Relaxed structures from a DFT study of F on As's site in BAs (F-43m); neutral, F relaxed off the site

They can include metastable forms, forms that only their symmetry keeps from distorting, and reference structures, such as a clean host or a free molecule. Many lattices were held, and may come from another functional.

A supercell with the defect (31 As, 32 B and 1 F atoms), relaxed in r2SCAN:
64
Lattice="0 9.573 0 -9.573 0 0 0 0 9.573" pbc="T T T"
B -4.79 4.791 0.003
B -7.177 7.184 0.007
B -2.397 7.184 0.003
B -4.79 9.571 0.007
As -3.593 1.197 1.196
As -5.999 3.581 1.205
As -1.199 3.593 1.181
As -8.377 5.987 1.196
As -3.592 5.986 1.198
As -5.965 8.359 1.206
As -1.187 8.393 1.205
F -7.965 0.785 1.611
B -2.397 0.003 2.391
B -4.79 2.387 2.396
B -7.182 4.791 2.391
B -2.401 4.795 2.388
B -9.566 7.184 2.396
B -4.779 7.173 2.398
B -7.148 9.542 2.425
B -0.138 2.532 2.498
As -5.965 1.188 3.608
As -1.187 1.189 3.574
As -8.368 3.581 3.574
As -3.589 3.589 3.583
As -5.981 5.979 3.592
As -1.195 5.983 3.583
As -8.367 8.359 3.608
As -3.586 8.375 3.592
B -7.177 2.387 4.783
B -2.397 2.391 4.783
B -9.57 4.791 4.783
B -4.786 4.783 4.787
B -7.175 7.172 4.795
B -2.389 7.18 4.787
B -9.566 9.571 4.783
B -4.778 9.569 4.795
As -8.377 1.197 5.98
As -3.592 1.196 5.981
As -5.99 3.589 5.984
As -1.197 3.591 5.975
As -8.375 5.985 5.982
As -3.59 5.983 5.983
As -5.981 8.375 5.987
As -1.195 8.384 5.984
B -7.182 0.002 7.176
B -2.401 0.006 7.172
B -4.79 2.391 7.176
B -0.002 2.396 7.171
B -7.185 4.795 7.172
B -2.394 4.788 7.179
B -9.57 7.184 7.176
B -4.786 7.18 7.184
As -5.999 1.189 8.386
As -1.199 1.213 8.374
As -8.392 3.593 8.374
As -3.598 3.591 8.376
As -5.99 5.983 8.378
As -1.197 5.992 8.376
As -8.368 8.393 8.386
As -3.589 8.384 8.378
B -7.076 2.531 9.435
B -0.138 9.469 9.435
B -2.402 2.396 9.571
B -0.002 4.796 9.571

A supercell with the defect (107 As, 108 B and 1 F atoms), relaxed in r2SCAN:
216
Lattice="0 14.3596 0 -14.3596 0 0 0 0 14.3596" pbc="T T T"
B -4.788 0.002 0
B -7.182 2.392 0.001
B -9.574 4.788 0.004
B -11.967 7.182 0
B -7.181 7.182 0
B -14.358 9.576 0.001
B -9.574 9.574 0
B -4.788 9.574 0
B -11.961 11.969 0.008
B -7.181 11.967 0.001
B -2.395 11.967 0.005
B -9.574 14.355 0.008
As -8.377 1.194 1.199
As -3.592 1.198 1.195
As -10.784 3.58 1.207
As -5.985 3.59 1.196
As -1.201 3.594 1.181
As -13.165 5.985 1.195
As -8.376 5.985 1.199
As -3.598 5.99 1.193
As -10.77 8.377 1.197
As -5.984 8.376 1.196
As -1.197 8.378 1.196
As -13.161 10.771 1.199
As -8.369 10.762 1.2
As -3.592 10.769 1.198
As -10.746 13.139 1.208
As -5.984 13.163 1.197
As -1.185 13.178 1.204
F -12.737 0.78 1.614
B -2.395 0.003 2.39
B -9.574 2.385 2.398
B -4.788 2.394 2.392
B -11.969 4.79 2.39
B -7.18 4.787 2.393
B -2.405 4.798 2.387
B -9.573 7.18 2.394
B -4.79 7.183 2.392
B 0 7.182 2.392
B -11.964 9.573 2.395
B -7.176 9.569 2.393
B -2.394 9.574 2.393
B -14.351 11.969 2.397
B -9.558 11.952 2.399
B -4.786 11.966 2.394
B -11.925 14.322 2.431
B -7.179 14.358 2.395
B -0.136 2.532 2.494
As -10.746 1.185 3.614
As -5.984 1.196 3.59
As -1.185 1.189 3.575
As -13.153 3.577 3.572
As -8.379 3.59 3.588
As -3.587 3.588 3.585
As -10.771 5.983 3.589
As -5.983 5.982 3.589
As -1.195 5.98 3.585
As -13.163 8.376 3.59
As -8.375 8.373 3.591
As -3.59 8.375 3.589
As -10.765 10.763 3.596
As -5.981 10.767 3.591
As -1.197 10.772 3.587
As -13.152 13.14 3.613
As -8.37 13.158 3.595
As -3.589 13.164 3.589
B -4.786 0 4.787
B -11.961 2.385 4.784
B -7.181 2.393 4.786
B -2.395 2.389 4.786
B -14.356 4.787 4.784
B -9.574 4.786 4.785
B -4.785 4.785 4.784
B -11.966 7.18 4.786
B -7.179 7.178 4.787
B -2.392 7.178 4.784
B -9.57 9.568 4.79
B -4.784 9.572 4.787
B 0.001 9.575 4.785
B -11.961 11.952 4.801
B -7.175 11.963 4.79
B -2.392 11.968 4.785
B -14.351 14.356 4.784
B -9.558 14.354 4.801
As -13.161 1.194 5.982
As -8.369 1.194 5.991
As -3.592 1.195 5.984
As -10.773 3.59 5.981
As -5.984 3.589 5.982
As -1.194 3.586 5.977
As -13.162 5.984 5.984
As -8.377 5.981 5.983
As -3.589 5.981 5.98
As -10.769 8.373 5.986
As -5.982 8.375 5.984
As -1.196 8.377 5.981
As -13.161 10.762 5.99
As -8.374 10.767 5.986
As -3.589 10.77 5.983
As -10.765 13.157 5.989
As -5.981 13.162 5.986
As -1.197 13.166 5.981
B -7.176 0 7.184
B -2.394 0 7.179
B -14.358 2.392 7.177
B -9.574 2.393 7.178
B -4.788 2.393 7.179
B -11.966 4.787 7.179
B -7.18 4.786 7.179
B -2.392 4.785 7.175
B -9.572 7.178 7.181
B -4.785 7.179 7.179
B 0 7.182 7.179
B -11.965 9.569 7.184
B -7.178 9.571 7.182
B -2.393 9.574 7.179
B -9.57 11.963 7.184
B -4.784 11.966 7.181
B 0.001 11.967 7.178
B -11.964 14.358 7.18
As -10.77 1.196 8.376
As -5.984 1.197 8.377
As -1.197 1.197 8.375
As -13.164 3.59 8.375
As -8.379 3.589 8.376
As -3.591 3.59 8.373
As -10.771 5.982 8.378
As -5.984 5.983 8.376
As -1.198 5.984 8.373
As -13.163 8.376 8.377
As -8.377 8.375 8.378
As -3.59 8.377 8.376
As -10.769 10.767 8.379
As -5.982 10.769 8.378
As -1.196 10.772 8.376
As -13.163 13.163 8.376
As -8.375 13.162 8.379
As -3.59 13.164 8.377
B -9.573 0 9.573
B -4.79 0.001 9.57
B 0 0.001 9.571
B -11.967 2.394 9.571
B -7.181 2.394 9.571
B -2.395 2.395 9.569
B -9.575 4.785 9.574
B -4.788 4.787 9.572
B -0.002 4.789 9.569
B -11.966 7.182 9.57
B -7.181 7.179 9.574
B -2.394 7.181 9.572
B -9.572 9.572 9.575
B -4.785 9.574 9.574
B 0 9.574 9.571
B -11.966 11.966 9.573
B -7.179 11.966 9.575
B -2.392 11.969 9.574
As -13.165 1.198 10.767
As -8.376 1.195 10.768
As -3.598 1.2 10.762
As -10.775 3.587 10.773
As -5.987 3.591 10.769
As -1.2 3.593 10.765
As -13.167 5.99 10.763
As -8.38 5.981 10.772
As -3.593 5.985 10.768
As -10.771 8.375 10.771
As -5.984 8.377 10.77
As -1.198 8.38 10.769
As -13.162 10.769 10.769
As -8.377 10.77 10.772
As -3.589 10.773 10.772
As -10.771 13.164 10.77
As -5.983 13.164 10.771
As -1.195 13.168 10.773
B -11.969 0.003 11.962
B -7.18 0 11.966
B -2.405 0.007 11.955
B -9.574 2.389 11.965
B -4.791 2.395 11.964
B -0.004 2.397 11.957
B -11.972 4.797 11.956
B -7.184 4.786 11.967
B -2.396 4.789 11.964
B -9.575 7.178 11.968
B -4.788 7.181 11.966
B -0.002 7.184 11.964
B -11.966 9.573 11.966
B -7.18 9.574 11.967
B -2.392 9.578 11.968
B -14.356 11.968 11.965
B -9.574 11.968 11.967
B -4.785 11.969 11.968
As -10.784 1.187 13.173
As -5.985 1.197 13.163
As -1.201 1.212 13.159
As -13.18 3.594 13.159
As -8.383 3.586 13.166
As -3.595 3.593 13.16
As -10.775 5.98 13.165
As -5.987 5.984 13.162
As -1.2 5.987 13.16
As -13.164 8.378 13.163
As -8.379 8.377 13.164
As -3.591 8.38 13.162
As -10.773 10.772 13.163
As -5.984 10.771 13.164
As -1.194 10.776 13.167
As -13.153 13.18 13.175
As -8.379 13.165 13.163
As -3.587 13.167 13.165
B -11.861 2.533 14.22
B -0.136 14.259 14.22
B -2.401 2.397 14.356
B -4.791 4.789 14.357
B -0.004 4.796 14.356
B -2.395 7.184 14.358

A supercell with the defect (31 As, 32 B and 1 F atoms), relaxed in HSE06 with r2SCAN's correction to the forces for the k-mesh:
64
Lattice="0 9.5368 0 -9.5368 0 0 0 0 9.5368" pbc="T T T"
B -4.772 4.772 0.003
B -7.148 7.157 0.006
B -2.385 7.158 0.003
B -4.77 9.534 0.006
As -3.58 1.191 1.193
As -5.977 3.566 1.203
As -1.198 3.58 1.174
As -8.346 5.963 1.193
As -3.578 5.961 1.194
As -5.941 8.324 1.204
As -1.184 8.359 1.203
F -7.933 0.777 1.608
B -2.387 0.002 2.382
B -4.77 2.378 2.387
B -7.153 4.774 2.382
B -2.39 4.777 2.378
B -4.758 7.144 2.389
B -9.528 7.157 2.387
B -7.118 9.504 2.417
B -0.13 2.516 2.476
As -5.941 1.18 3.597
As -1.184 1.181 3.562
As -8.335 3.566 3.562
As -3.576 3.573 3.571
As -5.958 5.955 3.581
As -1.191 5.958 3.571
As -8.334 8.323 3.598
As -3.572 8.34 3.581
B -7.148 2.378 4.764
B -2.385 2.381 4.763
B -9.533 4.771 4.763
B -4.766 4.764 4.769
B -7.146 7.144 4.777
B -2.377 7.152 4.769
B -9.528 9.534 4.764
B -4.757 9.532 4.777
As -8.346 1.191 5.958
As -3.578 1.191 5.96
As -5.968 3.573 5.963
As -1.194 3.576 5.953
As -8.344 5.96 5.961
As -3.577 5.959 5.962
As -5.958 8.34 5.966
As -1.191 8.35 5.963
B -7.153 0.002 7.147
B -2.39 0.006 7.144
B -4.772 2.382 7.149
B -0.001 2.388 7.141
B -7.157 4.776 7.145
B -9.533 7.158 7.149
B -2.384 4.77 7.151
B -4.766 7.152 7.157
As -1.198 1.21 8.341
As -8.364 3.58 8.341
As -3.586 3.576 8.345
As -5.968 5.958 8.348
As -1.194 5.968 8.345
As -3.576 8.35 8.348
As -5.977 1.181 8.355
As -8.335 8.359 8.355
B -7.06 2.514 9.407
B -0.13 9.445 9.405
B -2.394 2.388 9.533
B -0.001 4.779 9.533

A supercell with the defect (31 As, 32 B and 1 F atoms), relaxed in PBEsol with r2SCAN's correction to the forces for the k-mesh:
64
Lattice="0 9.5552 0 -9.5552 0 0 0 0 9.5552" pbc="T T T"
B -4.781 4.78 0.003
B -7.161 7.17 0.006
B -2.39 7.171 0.003
B -4.779 9.552 0.006
As -3.587 1.193 1.196
As -5.988 3.572 1.206
As -1.197 3.584 1.178
As -8.361 5.974 1.196
As -3.585 5.972 1.197
As -5.957 8.344 1.205
As -1.185 8.374 1.206
F -7.965 0.797 1.592
B -2.392 0.001 2.388
B -4.779 2.383 2.392
B -7.166 4.783 2.388
B -2.394 4.784 2.384
B -9.548 7.17 2.392
B -4.769 7.16 2.394
B -7.143 9.533 2.411
B -0.123 2.514 2.482
As -5.957 1.184 3.6
As -1.185 1.183 3.57
As -8.351 3.572 3.57
As -3.582 3.58 3.578
As -5.97 5.967 3.588
As -1.193 5.969 3.578
As -8.352 8.344 3.6
As -3.58 8.356 3.588
B -7.161 2.383 4.774
B -2.39 2.386 4.773
B -9.551 4.78 4.773
B -4.775 4.773 4.778
B -7.159 7.16 4.784
B -2.382 7.166 4.778
B -9.548 9.552 4.774
B -4.769 9.55 4.784
As -8.361 1.193 5.97
As -3.585 1.192 5.972
As -5.979 3.58 5.975
As -1.195 3.582 5.965
As -8.36 5.972 5.972
As -3.583 5.97 5.974
As -5.97 8.356 5.977
As -1.193 8.366 5.975
B -7.166 0.001 7.161
B -2.394 0.005 7.16
B -4.781 2.386 7.164
B -0.001 2.392 7.156
B -7.17 4.784 7.16
B -2.388 4.778 7.166
B -9.551 7.171 7.164
B -4.775 7.166 7.171
As -5.988 1.183 8.372
As -1.197 1.21 8.36
As -8.379 3.584 8.36
As -3.592 3.582 8.362
As -5.979 5.969 8.364
As -1.195 5.979 8.362
As -8.351 8.374 8.372
As -3.582 8.366 8.364
B -7.072 2.514 9.43
B -0.123 9.462 9.43
B -2.397 2.392 9.552
B -0.001 4.788 9.552
